Relaxed structures: InAl3P2Sb2

Films of InAl3P2Sb2 with (11-20) faces were cut to different thicknesses. Each has the bulk's composition, and bare surfaces. Indices refer to the conventional cell of the ordered crystal (R3m). The in-plane lattice was held at the bulk's, and all atoms relaxed.

InAl3P2Sb2 (R3m), relaxed in HSE06:
{"group": "R3m", "cell": {"a": 4.192, "c": 41.034}, "sites": [["Al", "3a", 0, 0, 0.248], ["Al", "3a", 0, 0, 0.4925], ["Al", "3a", 0, 0, 0.7518], ["In", "3a", 0, 0, 0.007], ["P", "3a", 0, 0, 0.4347], ["P", "3a", 0, 0, 0.6943], ["Sb", "3a", 0, 0, 0.1833], ["Sb", "3a", 0, 0, 0.9384]]}

InAl3P2Sb2 (R3m), relaxed in PBEsol:
{"group": "R3m", "cell": {"a": 4.182, "c": 40.928}, "sites": [["Al", "3a", 0, 0, 0.2481], ["Al", "3a", 0, 0, 0.5076], ["Al", "3a", 0, 0, 0.752], ["In", "3a", 0, 0, 0.9929], ["P", "3a", 0, 0, 0.3057], ["P", "3a", 0, 0, 0.5656], ["Sb", "3a", 0, 0, 0.0614], ["Sb", "3a", 0, 0, 0.8167]]}

The (11-20) surface of InAl3P2Sb2 (R3m), 4.2 Å film, relaxed in HSE06:
16
Lattice="13.8904 0.0008 0 -1.2654 7.1491 0 0 0 15.0912" pbc="T T F"
Sb 5.706 1.881 6.084
Sb 1.838 3.862 6.06
P 11.657 5.724 6.351
P 9.423 0.187 6.629
Al 3.319 1.992 7.243
In 13.159 3.896 7.203
Al 9.542 5.579 7.29
Al 7.223 0.118 7.358
Al 6.59 3.692 7.733
Al 10.175 2.005 7.801
Al 2.686 5.567 7.848
In 13.791 0.322 7.888
P 8.79 3.761 8.462
P 12.29 2.149 8.74
Sb 2.471 0.287 9.032
Sb 5.073 5.456 9.007

The (11-20) surface of InAl3P2Sb2 (R3m), 4.2 Å film, relaxed in PBEsol:
16
Lattice="13.8548 0 0 -1.2625 7.1332 0 0 0 15.0912" pbc="T T F"
Sb 1.827 3.842 6.05
Sb 5.683 1.864 6.076
P 11.629 5.704 6.34
P 9.396 0.18 6.603
In 13.131 3.893 7.225
Al 3.316 2.008 7.278
Al 9.52 5.569 7.308
Al 7.205 0.122 7.377
Al 6.574 3.689 7.714
Al 10.151 2.002 7.783
Al 2.685 5.575 7.814
In 13.763 0.327 7.866
P 8.765 3.747 8.489
P 12.26 2.137 8.752
Sb 2.458 0.276 9.042
Sb 5.051 5.431 9.015

The (11-20) surface of InAl3P2Sb2 (R3m), 4.2 Å film, relaxed in r2SCAN:
16
Lattice="13.9063 0.0007 0 -1.2669 7.1577 0 0 0 15.0912" pbc="T T F"
Sb 5.712 1.886 6.087
Sb 1.839 3.86 6.06
P 11.67 5.731 6.351
P 9.434 0.189 6.641
Al 3.32 1.985 7.238
In 13.175 3.904 7.208
Al 9.556 5.591 7.291
Al 7.231 0.121 7.357
Al 6.598 3.7 7.734
Al 10.189 2.012 7.8
In 13.809 0.325 7.884
Al 2.687 5.564 7.853
P 8.801 3.767 8.451
P 12.303 2.152 8.741
Sb 2.473 0.281 9.031
Sb 5.078 5.465 9.004

The (11-20) surface of InAl3P2Sb2 (R3m), 6.3 Å film, relaxed in HSE06:
24
Lattice="13.8904 0.0008 0 -1.2654 7.1491 0 0 0 17.1825" pbc="T T F"
Sb 5.899 2.308 6.142
Sb 1.893 4.07 6.102
P 11.673 5.795 6.32
P 9.569 0.392 6.553
Al 3.353 2 6.827
In 13.08 3.763 6.823
Al 7.292 0.218 6.904
Al 9.488 5.568 7.042
Sb 2.447 0.234 8.591
Al 9.984 1.607 8.591
P 12.316 2.081 8.591
Al 6.503 3.33 8.591
P 8.852 3.846 8.591
Al 2.434 5.014 8.591
Sb 5.063 5.574 8.591
In 12.243 6.949 8.591
Al 9.488 5.568 10.141
Al 7.292 0.218 10.279
Al 3.353 2 10.356
In 13.08 3.763 10.36
P 9.569 0.392 10.629
P 11.673 5.795 10.862
Sb 5.899 2.308 11.04
Sb 1.893 4.07 11.081

The (11-20) surface of InAl3P2Sb2 (R3m), 6.3 Å film, relaxed in PBEsol:
24
Lattice="13.8548 0 0 -1.2625 7.1332 0 0 0 17.1825" pbc="T T F"
Sb 5.883 2.315 6.137
Sb 1.886 4.065 6.093
P 11.651 5.796 6.308
P 9.552 0.405 6.538
In 13.048 3.764 6.841
Al 7.273 0.227 6.929
Al 3.343 2.001 6.855
Al 9.468 5.566 7.06
Sb 2.434 0.206 8.591
Al 9.949 1.592 8.591
P 12.282 2.07 8.591
Al 6.491 3.295 8.591
P 8.836 3.827 8.591
Al 2.418 4.958 8.591
Sb 5.044 5.54 8.591
In 12.197 6.918 8.591
Al 9.468 5.566 10.123
Al 7.273 0.227 10.253
Al 3.343 2.001 10.328
In 13.048 3.764 10.341
P 9.552 0.405 10.644
P 11.651 5.796 10.875
Sb 5.883 2.315 11.045
Sb 1.886 4.065 11.09

The (11-20) surface of InAl3P2Sb2 (R3m), 6.3 Å film, relaxed in r2SCAN:
24
Lattice="13.9063 0.0007 0 -1.2669 7.1577 0 0 0 17.1825" pbc="T T F"
Sb 5.906 2.313 6.138
Sb 1.895 4.077 6.097
P 11.686 5.798 6.317
P 9.579 0.389 6.554
Al 3.357 2.003 6.815
In 13.095 3.764 6.822
Al 7.3 0.219 6.895
Al 9.5 5.575 7.038
Sb 2.452 0.242 8.591
Al 9.995 1.61 8.591
P 12.328 2.078 8.591
Al 6.511 3.339 8.591
P 8.863 3.851 8.591
Al 2.434 5.023 8.591
Sb 5.067 5.587 8.591
In 12.259 6.953 8.591
Al 9.5 5.575 10.145
Al 7.3 0.219 10.288
Al 3.357 2.003 10.368
In 13.095 3.764 10.361
P 9.579 0.389 10.628
P 11.686 5.798 10.865
Sb 5.906 2.313 11.044
Sb 1.895 4.077 11.085

The (11-20) surface of InAl3P2Sb2 (R3m), 8.4 Å film, relaxed in HSE06:
32
Lattice="13.8904 0.0008 0 -1.2654 7.1491 0 0 0 19.2737" pbc="T T F"
Sb 5.919 2.31 6.035
Sb 1.863 4.062 6.013
P 11.652 5.777 6.319
P 9.587 0.396 6.646
Al 3.4 2.097 6.874
Al 7.306 0.295 7.003
In 13.102 3.815 6.973
Al 9.521 5.593 7.201
Al 6.519 3.417 8.407
Al 2.495 5.155 8.375
In 12.32 7.058 8.428
Sb 2.489 0.329 8.608
Al 10.001 1.669 8.594
P 12.33 2.131 8.693
P 8.856 3.876 8.678
Sb 5.108 5.647 8.652
P 9.489 0.302 10.596
Sb 5.741 2.072 10.622
P 11.698 5.705 10.581
Sb 1.856 3.904 10.666
Al 9.368 5.244 10.68
In 12.953 3.483 10.846
Al 3.128 1.58 10.899
Al 5.887 6.991 10.867
Al 10.154 2.018 12.072
In 13.734 0.241 12.301
Al 6.674 3.869 12.27
Al 2.767 5.672 12.4
P 8.954 3.97 12.628
P 12.285 2.202 12.955
Sb 5.286 5.885 13.239
Sb 2.495 0.488 13.261

The (11-20) surface of InAl3P2Sb2 (R3m), 8.4 Å film, relaxed in PBEsol:
32
Lattice="13.8548 0 0 -1.2625 7.1332 0 0 0 19.2737" pbc="T T F"
Sb 5.904 2.311 6.022
Sb 1.851 4.05 6
P 11.629 5.775 6.314
P 9.568 0.403 6.637
Al 3.398 2.111 6.91
Al 7.286 0.308 7.038
In 13.072 3.821 7.005
Al 9.504 5.59 7.231
Al 6.501 3.393 8.399
Al 2.48 5.122 8.365
In 12.288 7.04 8.431
Sb 2.482 0.317 8.617
Al 9.97 1.658 8.598
P 12.298 2.122 8.703
P 8.834 3.856 8.687
Sb 5.088 5.621 8.665
P 9.465 0.29 10.587
Sb 5.72 2.054 10.609
P 11.666 5.689 10.57
Sb 1.85 3.884 10.657
Al 9.338 5.225 10.676
In 12.919 3.473 10.843
Al 3.112 1.555 10.909
Al 5.87 6.96 10.875
Al 10.135 2.023 12.043
Al 6.655 3.875 12.236
In 13.703 0.255 12.269
Al 2.767 5.678 12.364
P 8.937 3.969 12.637
P 12.26 2.209 12.959
Sb 2.482 0.484 13.273
Sb 5.273 5.878 13.252

The (11-20) surface of InAl3P2Sb2 (R3m), 8.4 Å film, relaxed in r2SCAN:
32
Lattice="13.9063 0.0007 0 -1.2669 7.1577 0 0 0 19.2737" pbc="T T F"
Sb 5.926 2.318 6.034
Sb 1.866 4.071 6.01
P 11.665 5.781 6.314
P 9.598 0.394 6.651
Al 3.401 2.097 6.855
Al 7.315 0.294 6.986
In 13.118 3.817 6.97
Al 9.532 5.597 7.19
Al 6.527 3.423 8.412
Al 2.497 5.161 8.379
In 12.335 7.062 8.426
Sb 2.492 0.332 8.596
Al 10.013 1.673 8.596
Sb 5.114 5.658 8.64
P 12.343 2.129 8.692
P 8.866 3.883 8.672
P 9.5 0.304 10.602
Sb 5.747 2.079 10.634
P 11.71 5.708 10.581
Sb 1.859 3.911 10.678
Al 9.379 5.252 10.678
In 12.968 3.484 10.847
Al 3.13 1.582 10.895
Al 5.894 7.002 10.862
Al 10.165 2.018 12.084
In 13.751 0.238 12.304
Al 6.682 3.873 12.288
Al 2.767 5.676 12.419
P 8.965 3.973 12.623
P 12.299 2.202 12.96
Sb 5.293 5.896 13.24
Sb 2.499 0.492 13.263

The (11-20) surface of InAl3P2Sb2 (R3m), 10.5 Å film, relaxed in HSE06:
40
Lattice="13.8904 0.0008 0 -1.2654 7.1491 0 0 0 21.365" pbc="T T F"
Sb 1.872 4.108 6.008
Sb 5.953 2.377 6.054
P 11.66 5.804 6.364
P 9.618 0.426 6.696
Al 3.409 2.126 6.803
Al 7.33 0.332 6.947
In 13.11 3.826 6.934
Al 9.534 5.613 7.24
Al 2.502 5.178 8.391
Sb 2.482 0.338 8.493
Al 6.539 3.449 8.454
Sb 5.113 5.668 8.538
In 12.31 7.043 8.521
P 12.326 2.123 8.63
Al 10.002 1.673 8.675
P 8.87 3.892 8.727
P 9.518 0.359 10.682
Al 3.185 1.663 10.682
Sb 5.805 2.162 10.682
In 12.968 3.494 10.682
Sb 1.859 3.956 10.682
Al 9.352 5.27 10.682
P 11.694 5.735 10.682
Al 5.901 7.048 10.682
P 8.87 3.892 12.638
Al 10.002 1.673 12.69
P 12.326 2.123 12.735
Sb 5.113 5.668 12.827
In 12.31 7.043 12.844
Sb 2.482 0.338 12.872
Al 6.539 3.449 12.911
Al 2.502 5.178 12.974
Al 9.534 5.613 14.125
Al 7.33 0.332 14.418
In 13.11 3.826 14.431
Al 3.409 2.126 14.562
P 9.618 0.426 14.669
P 11.66 5.804 15.001
Sb 5.953 2.377 15.311
Sb 1.872 4.108 15.357

The (11-20) surface of InAl3P2Sb2 (R3m), 10.5 Å film, relaxed in PBEsol:
40
Lattice="13.8548 0 0 -1.2625 7.1332 0 0 0 21.365" pbc="T T F"
Sb 5.937 2.384 6.048
Sb 1.86 4.103 6.003
P 11.639 5.807 6.364
P 9.603 0.435 6.69
Al 3.404 2.141 6.837
Al 7.311 0.347 6.977
In 13.082 3.835 6.969
Al 9.519 5.609 7.271
Al 2.488 5.147 8.39
Sb 2.472 0.325 8.493
Al 6.523 3.426 8.453
Sb 5.095 5.643 8.542
In 12.274 7.024 8.532
P 12.292 2.115 8.637
Al 9.97 1.662 8.682
P 8.85 3.871 8.735
P 9.498 0.349 10.682
Al 3.173 1.646 10.682
Sb 5.789 2.153 10.682
In 12.933 3.486 10.682
Sb 1.85 3.94 10.682
Al 9.322 5.251 10.682
P 11.662 5.719 10.682
Al 5.886 7.023 10.682
P 8.85 3.871 12.63
Al 9.97 1.662 12.682
P 12.292 2.115 12.728
Sb 5.095 5.643 12.823
In 12.274 7.024 12.833
Sb 2.472 0.325 12.872
Al 6.523 3.426 12.912
Al 2.488 5.147 12.975
Al 9.519 5.609 14.094
Al 7.311 0.347 14.388
In 13.082 3.835 14.396
Al 3.404 2.141 14.528
P 9.603 0.435 14.675
P 11.639 5.807 15.001
Sb 5.937 2.384 15.317
Sb 1.86 4.103 15.362

The (11-20) surface of InAl3P2Sb2 (R3m), 10.5 Å film, relaxed in r2SCAN:
40
Lattice="13.9063 0.0007 0 -1.2669 7.1577 0 0 0 21.365" pbc="T T F"
Sb 5.96 2.382 6.049
Sb 1.874 4.114 6
P 11.674 5.809 6.359
P 9.627 0.423 6.698
Al 3.412 2.128 6.787
Al 7.339 0.331 6.934
In 13.128 3.829 6.932
Al 9.546 5.618 7.231
Al 2.504 5.186 8.388
Sb 2.486 0.342 8.484
Al 6.547 3.455 8.453
Sb 5.118 5.678 8.532
In 12.325 7.049 8.519
P 12.338 2.123 8.63
Al 10.013 1.676 8.674
P 8.881 3.898 8.723
P 9.527 0.359 10.682
Al 3.186 1.665 10.682
Sb 5.81 2.165 10.682
In 12.985 3.498 10.682
Sb 1.861 3.962 10.682
Al 9.362 5.275 10.682
P 11.705 5.739 10.682
Al 5.908 7.058 10.682
P 8.881 3.898 12.642
Al 10.013 1.676 12.691
P 12.338 2.123 12.735
Sb 5.118 5.678 12.833
In 12.325 7.049 12.846
Sb 2.486 0.342 12.881
Al 6.547 3.455 12.912
Al 2.504 5.186 12.977
Al 9.546 5.618 14.134
Al 7.339 0.331 14.431
In 13.128 3.829 14.433
Al 3.412 2.128 14.578
P 9.627 0.423 14.667
P 11.674 5.809 15.006
Sb 5.96 2.382 15.316
Sb 1.874 4.114 15.365
